Relaxed structures: HfSiSe

In strained HfSiSe, one Se atom in 16 was replaced by C or Br. All runs used one cell of 48 atoms, in which the atoms and the lattice normal to the strained plane relaxed.

HfSiSe (P4/nmm), under -1% of biaxial strain in the (001) plane, relaxed in PBEsol:
{"group": "P4/nmm", "origin": 2, "cell": {"a": 3.552, "c": 8.315}, "sites": [["Hf", "2c", 0.25, 0.25, 0.746], ["Se", "2c", 0.25, 0.25, 0.3792], ["Si", "2a", 0.25, 0.75, 0]]}

C substituting for Se in HfSiSe (P4/nmm), under -1% of biaxial strain in the (001) plane, 1 in 16, relaxed in PBEsol:
{"group": "I4mm", "cell": {"a": 10.046, "c": 16.528}, "sites": [["C", "2a", 0, 0, 0.2241], ["Hf", "2a", 0, 0, 0.5047], ["Hf", "2a", 0, 0, 0.9997], ["Hf", "4b", 0, 0.5, 0.0021], ["Hf", "8c", 0.2495, 0.2495, 0.0022], ["Hf", "8d", 0, 0.2289, 0.2449], ["Hf", "8d", 0, 0.2522, 0.7454], ["Se", "2a", 0, 0, 0.6841], ["Se", "4b", 0, 0.5, 0.1844], ["Se", "8c", 0.2487, 0.2487, 0.1845], ["Se", "8d", 0, 0.2449, 0.0647], ["Se", "8d", 0, 0.251, 0.5651], ["Si", "8c", 0.1249, 0.1249, 0.3774], ["Si", "8c", 0.1254, 0.1254, 0.8731], ["Si", "16e", 0.124, 0.3742, 0.3731]]}

Br substituting for Se in HfSiSe (P4/nmm), under -1% of biaxial strain in the (001) plane, 1 in 16, relaxed in PBEsol:
{"group": "I4mm", "cell": {"a": 10.046, "c": 16.69}, "sites": [["Br", "2a", 0, 0, 0.1869], ["Hf", "2a", 0, 0, 0.5016], ["Hf", "2a", 0, 0, 0.9983], ["Hf", "4b", 0, 0.5, 0.002], ["Hf", "8c", 0.2498, 0.2498, 0.5014], ["Hf", "8d", 0, 0.2503, 0.7482], ["Hf", "8d", 0, 0.2541, 0.2498], ["Se", "2a", 0, 0, 0.6858], ["Se", "4b", 0, 0.5, 0.1858], ["Se", "8c", 0.2491, 0.2491, 0.1859], ["Se", "8d", 0, 0.2488, 0.0636], ["Se", "8d", 0, 0.25, 0.5642], ["Si", "8c", 0.1251, 0.1251, 0.3749], ["Si", "8c", 0.1252, 0.1252, 0.8742], ["Si", "16e", 0.1246, 0.3748, 0.8754]]}
